Crystal record: CuAgGaAlO4 (I-4)

This crystal was built from Ag2GaAlO4 (I-4) by replacing 50% of the Ag by Cu in an ordered pattern.

Method
Structure relaxed by r2SCAN in our DFT code. Also run on that structure: RPA@r2SCAN (VASP). Relaxed separately: PBEsol (our DFT code) and the machine-learned potential SevenNet-0.

Computing times, on virtual CPUs of a shared AMD EPYC server
Method | k-points | One run
r2SCAN (our DFT code) | 10×10×10 | 1.9 min on 1 CPU
PBEsol (our DFT code) | 10×10×10 | 88 s on 1 CPU
r2SCAN (our DFT code, second run) | 10×10×10 | 67 s on 1 CPU
HSE06 (our DFT code) | 10×10×10 | 66 s on 12 CPUs
HSE12 (our DFT code) | 10×10×10 | 66 s on 12 CPUs
RPA@r2SCAN (VASP) | n/a | not given
SevenNet-0 | n/a | under 1 s on 1 CPU
One run is the wall time to compute the 8-atom cell from scratch, at fixed geometry with those k-points, plus any analysis of its bands, orbitals and charges, which differs between methods. The RPA's time for a cell covers about twenty starts of its program, on the primitive cell and several k-meshes, which count as one run.

A machine-learned potential finds that this structure, once disturbed, distorts and gains at least 11 meV per atom. The RPA's numerical error is about 5 meV per atom in a crystal with a clear gap and 15 in one without, or at times three times that, so it doesn't resolve smaller differences. The density of states is a broadened average over interpolated bands, and can be 20% or more from the value at the Fermi level itself.

Structure
The crystal is tetragonal (I-4). Its primitive cell in extended XYZ format, in Å:
8
Lattice="-2.4243 2.4243 4.1431 2.4243 -2.4243 4.1431 2.4243 2.4243 -4.1431" pbc="T T T"
O 1.323 -0.845 5.124
O 1.579 1.101 -0.981
O 1.101 3.27 0.981
O 0.845 1.323 3.162
Al 0 2.424 2.072
Ga 0 0 4.143
Cu 0 0 0
Ag 2.424 0 2.072

Stability
At 0 K, r2SCAN finds it unstable, with imaginary vibration at the zone centre (down to 97i cm⁻¹).

Properties
Method | Formation energy (eV/atom) | Volume per atom (Å³) | Density of states within 0.4 eV of E_F (states/eV per atom)
r2SCAN | −1.688 | 12.17 | 0.49
PBEsol | −1.512 | 12.06 | 0.55
RPA@r2SCAN | −1.741 | n/a | n/a
SevenNet-0 | −1.534 | 12.61 | n/a

It has no band gap in r2SCAN, and the states at the Fermi level are mainly Cu d.